Tetragonal GeSc2S2Te2 from first principles

This crystal was built from GeSb2S2Te2 (I-4m2; itself made from GeSb2Te4 by substitution) by replacing Sb by Sc.

The geometry is from PBE (420 eV cutoff) under symmetry constraints. Values from the machine-learned potential PET-OMat-S follow a separate relaxation.

Computing times, on virtual CPUs of a shared Intel Xeon (Granite Rapids) server
Method | k-points | One run
PBE | 8×8×8 | 1.9 min on 1 CPU
PET-OMat-S | n/a | under 1 s on 1 CPU
One run is the wall time to compute the 7-atom cell from scratch, at fixed geometry with those k-points, plus any analysis of its bands, orbitals and charges, which differs between methods.

A machine-learned potential finds that this structure, once disturbed, distorts and gains at least 80 meV per atom. Spin-orbit coupling is left out of the properties listed below, though the crystal holds Te. The formation energy's elemental references include the S8 molecule.

Band gap (eV): PBE gives 0.37
Formation energy (eV/atom): PBE gives −0.965, PET-OMat-S gives −0.958
Volume per atom (Å³): PBE gives 24.82, PET-OMat-S gives 24.86
Harmonic-mean electron mass (m_e): PBE gives 0.480
Harmonic-mean hole mass (m_e): PBE gives 0.24

In PBE the gap is indirect; the conduction edge is mainly Sc d.

At 0 K, PET-OMat-S finds it unstable, with imaginary vibration at the zone centre (down to 167i cm⁻¹).

data_GeSc2S2Te2
_symmetry_space_group_name_H-M 'I-4m2'
_symmetry_Int_Tables_number 119
_cell_length_a 5.75
_cell_length_b 5.75
_cell_length_c 10.508
_cell_angle_alpha 90
_cell_angle_beta 90
_cell_angle_gamma 90
loop_
_atom_site_label
_atom_site_fract_x
_atom_site_fract_y
_atom_site_fract_z
S1 0 0 0.2576
Ge1 0 0 0
Sc1 0 0 0.5
Sc2 0.5 0 0.25
Te1 0 0.5 0.0213

Ge has 2 S at 2.71 and 4 Te at 2.88 Å.